Relaxed structures from a DFT study of ZnO (P63mc) with Ge on 2.78% of the Zn sites (1.2×10²¹ cm⁻³); periodic array of neutral dopants, at the undoped r2SCAN lattice

They can include metastable forms, forms that only their symmetry keeps from distorting, and reference structures, such as a clean host or a free molecule. Many lattices were held, and may come from another functional.

A doped cell (1 Ge, 36 O and 35 Zn atoms), relaxed in r2SCAN on the undoped crystal's lattice:
72
Lattice="9.7064 0 0 4.8532 8.406 0 0 0 10.4233" pbc="T T T"
Zn 6.431 1.891 0.013
Zn 9.748 1.891 0.016
Zn 4.853 4.622 0.017
Zn 11.326 4.621 0.012
Zn 8.089 4.67 0.023
Zn 6.512 7.496 0.012
Zn 9.666 7.495 0.016
Ge 12.942 7.471 0.008
O 12.943 7.472 1.828
O 3.236 1.868 1.971
O 6.472 1.864 1.973
O 9.707 1.864 1.975
O 4.851 4.671 1.976
O 8.089 4.67 1.991
O 11.328 4.671 1.972
O 6.468 7.473 1.972
O 9.709 7.473 1.975
Zn 1.626 0.937 2.621
Zn 4.848 0.938 2.621
Zn 8.089 0.984 2.634
Zn 3.235 3.728 2.621
Zn 6.473 3.735 2.621
Zn 9.706 3.736 2.62
Zn 4.897 6.514 2.632
Zn 8.088 6.538 2.621
Zn 11.28 6.511 2.633
O 1.618 0.932 4.59
O 4.855 0.933 4.591
O 8.089 0.929 4.584
O 3.235 3.737 4.591
O 6.47 3.733 4.591
O 9.711 3.735 4.59
O 4.851 6.54 4.582
O 8.089 6.541 4.591
O 11.329 6.539 4.583
Zn 3.236 1.867 5.209
Zn 6.466 1.869 5.218
Zn 9.713 1.87 5.214
Zn 4.853 4.664 5.213
Zn 8.09 4.669 5.205
Zn 11.326 4.664 5.218
Zn 6.476 7.476 5.218
Zn 9.703 7.476 5.215
Zn 12.943 7.471 5.208
O 3.236 1.867 7.187
O 6.475 1.867 7.204
O 9.704 1.867 7.201
O 4.855 4.672 7.2
O 8.089 4.669 7.182
O 11.324 4.672 7.205
O 6.469 7.469 7.204
O 9.709 7.469 7.202
O 12.943 7.471 7.196
Zn 1.624 0.938 7.805
Zn 4.848 0.937 7.805
Zn 8.09 0.938 7.759
Zn 3.237 3.728 7.804
Zn 6.479 3.741 7.804
Zn 9.698 3.739 7.805
Zn 4.858 6.534 7.761
Zn 8.09 6.528 7.804
Zn 11.32 6.535 7.76
O 8.09 0.786 9.842
O 1.615 0.932 9.787
O 4.858 0.931 9.788
O 3.237 3.739 9.787
O 6.477 3.74 9.792
O 9.701 3.738 9.792
O 8.09 6.532 9.791
O 4.726 6.61 9.843
O 11.452 6.612 9.843
Zn 3.237 1.867 10.419
